Tetragonal ErCoAuB2 from first principles

ErCoAuB2 was modelled from ErCoCuB2 (I-4m2; itself made from ErCo2B2 by substitution) by replacing Cu by Au.

The geometry is from PBEsol (VASP, 520 eV cutoff) under symmetry constraints. Single-point runs followed with r2SCAN (VASP) and all-electron PBE (FLEUR). Values from the machine-learned potential MACE-MPA-0 follow a separate relaxation.

Computing times, on virtual CPUs of a shared server
Method | k-points | One run
PBEsol (VASP) | 10×10×10 | not given
PBE (FLEUR) | 10×10×10 | 40 min on 8 CPUs
r2SCAN (VASP) | 10×10×10 | not given
MACE-MPA-0 | n/a | under 1 s on 1 CPU
One run is the wall time to compute the 5-atom cell from scratch, at fixed geometry with those k-points, plus any analysis of its bands, orbitals and charges, which differs between methods.

The density of states is a broadened average over interpolated bands, and can be 20% or more from the value at the Fermi level itself. PBEsol: Without U the 4f levels lie too near the Fermi level. r2SCAN: Without U the 4f levels lie too near the Fermi level. PBE: The open 4f shell is treated as ordinary bands, which puts it at or too near the Fermi level, so gaps aren't realistic. The spins were started parallel, and another order may lie lower.

Property | Method and value
Formation energy (eV/atom) | PBEsol gives −0.268, MACE-MPA-0 gives −0.271
Spin moment per atom (μB) | PBEsol gives 0.53, r2SCAN gives 0.78, PBE gives 0.50
Volume per atom (Å³) | PBEsol gives 12.17, MACE-MPA-0 gives 12.56
Bulk modulus (GPa) | MACE-MPA-0 gives 164
Density of states at E_F (states/eV per atom) | PBEsol gives 1.63, r2SCAN gives 0.47, PBE gives 3.28

It has no band gap in PBEsol, and the states at the Fermi level are mainly Er f.

At 0 K, MACE-MPA-0 finds no imaginary vibration in a supercell of 40 atoms.

The crystal is tetragonal (I-4m2). Its primitive cell in fractional coordinates:
a, b, c = 3.658, 3.658, 5.231 Å; α, β, γ = 110.47°, 110.47°, 90°
B 0.5984 0.5984 0.1968
B 0.4016 0.4016 0.8032
Co 0.25 0.75 0.5
Au 0.75 0.25 0.5
Er 0 0 0